Tetragonal CsBa2Br5 from first principles

CsBa2Br5 was built from CsPb2Br5 (I4/mcm) by replacing Pb by Ba.

We optimised the atoms and lattice with plane-wave PBE in GPAW, keeping the symmetry. We then ran the hybrid HSE06@PBE (GPAW) and r2SCAN (VASP) on the result. For comparison we relaxed it with the machine-learned potential PET-OMAD-S.

Computing times, on virtual CPUs of a shared server
Method | k-points | One run
PBE (GPAW) | 4×4×4 | 6.6 min on 8 CPUs
r2SCAN (VASP) | 4×4×4 | not given
HSE06@PBE (GPAW) | 2×2×2 | 2.8 min on 6 CPUs
PET-OMAD-S | n/a | under 1 s on 1 CPU
One run is the wall time to compute the 16-atom cell from scratch, at fixed geometry with those k-points, plus any analysis of its bands, orbitals and charges, which differs between methods.

The formation energy's elemental references include the Br2 molecule.

Property | Method and value
Band gap (eV) | PBE gives 4.34, HSE06@PBE gives 5.55, r2SCAN gives 4.82
Formation energy (eV/atom) | PBE gives −2.218, PET-OMAD-S gives −2.237
Volume per atom (Å³) | PBE gives 40.60, PET-OMAD-S gives 36.56
Bulk modulus (GPa) | PET-OMAD-S gives 13
Harmonic-mean electron mass (m_e) | PBE gives 0.816, r2SCAN gives 0.812

In PBE the gap is indirect; the valence edge is mainly Br p; the conduction edge is mainly Ba d.

At 0 K, PET-OMAD-S finds no imaginary vibration at the zone centre.

The crystal is tetragonal (I4/mcm). Its primitive cell in extended XYZ format, in Å:
16
Lattice="-4.5476 4.5476 7.8522 4.5476 -4.5476 7.8522 4.5476 4.5476 -7.8522" pbc="T T T"
Br 0 0 7.852
Br 0 0 0
Br 1.322 3.225 5.856
Br 3.225 1.322 1.996
Br 3.225 1.322 -1.996
Br 1.322 3.225 9.848
Br 1.322 5.87 -1.996
Br 3.225 -1.322 9.848
Br 3.225 -1.322 5.856
Br 1.322 5.87 1.996
Cs 0 0 11.778
Cs 0 0 3.926
Ba 3.102 1.446 7.852
Ba 1.446 3.102 0
Ba -1.446 3.102 7.852
Ba 5.993 1.446 0

Ba has 8 Br at 3.21 to 3.42 Å.